Tetragonal CaSnSeS from first principles

CaSnSeS was modelled from CaSnS2 (P4/mmm) by replacing 50% of the S by Se in an ordered pattern.

Method
Structure relaxed by r2SCAN in the program VASP. Relaxed separately: PBEsol (VASP), the machine-learned potential PET-MAD-S 1.6+D3(BJ) and WC (GPAW).

Computing times, on virtual CPUs of a shared Intel Xeon server
Method | k-points | One run
r2SCAN (VASP) | 5×5×5 | not given
r2SCAN (GPAW) | 5×5×5 | 6.7 min on 4 CPUs
PBEsol (VASP) | 5×5×5 | not given
WC (GPAW) | 5×5×5 | 3.6 min on 2 CPUs
MS2 (GPAW) | 5×5×5 | 11 min on 2 CPUs
B3PW91 (VASP) | 3×3×3 | not given
HSE06 (VASP) | 3×3×3 | not given
PET-MAD-S 1.6+D3(BJ) | n/a | under 1 s on 1 CPU
One run is the wall time to compute the 8-atom cell from scratch, at fixed geometry with those k-points, plus any analysis of its bands, orbitals and charges, which differs between methods. Semilocal runs correct the energies, forces and stresses of B3PW91 (VASP) and HSE06 (VASP) for a coarse k-mesh, and a single run's time leaves them out.

The formation energy's elemental references include the S8 molecule.

Structure
The crystal is tetragonal (I-4m2). Its primitive cell in POSCAR format:
CaSnSeS
1.0
-4.1596 4.1596 0
-4.1596 -4.1596 0
4.1596 0 5.8765
Se S Ca Sn
2 2 2 2
Direct
0.25 0.25 0.5
0 0.5 0
0.75 0.75 0.5
0.5 0 0
0.9932 0.9932 0.9864
0.5068 0.5068 0.0136
0.2555 0.7555 0.5109
0.7445 0.2445 0.4891

Ca has 3 S at 2.86 to 2.94 and 3 Se at 2.94 to 3.02 Å; Sn has 3 S at 2.87 to 2.94 and 3 Se at 2.94 to 3.00 Å.

Properties
Property | r2SCAN | PBEsol | PET-MAD-S 1.6+D3(BJ) | WC
Formation energy (eV/atom) | −1.389 | −1.281 | −1.451 | −1.295
Volume per atom (Å³) | 25.42 | 24.59 | 25.01 | 24.57

It has no band gap in r2SCAN. It has none in HSE06 either. VdW-DF2 in the program VASP disagrees on the volume per atom, giving 27.76 Å³.

Stability
At 0 K, r2SCAN finds a vibration that is very soft or unstable, though local-orbital PBEsol+D3(BJ) in the program SIESTA finds no imaginary vibration at the zone centre. Its r2SCAN energy of mixing from CaSnS2 and CaSnSe2 in the P4/mmm structure is +9 meV/atom.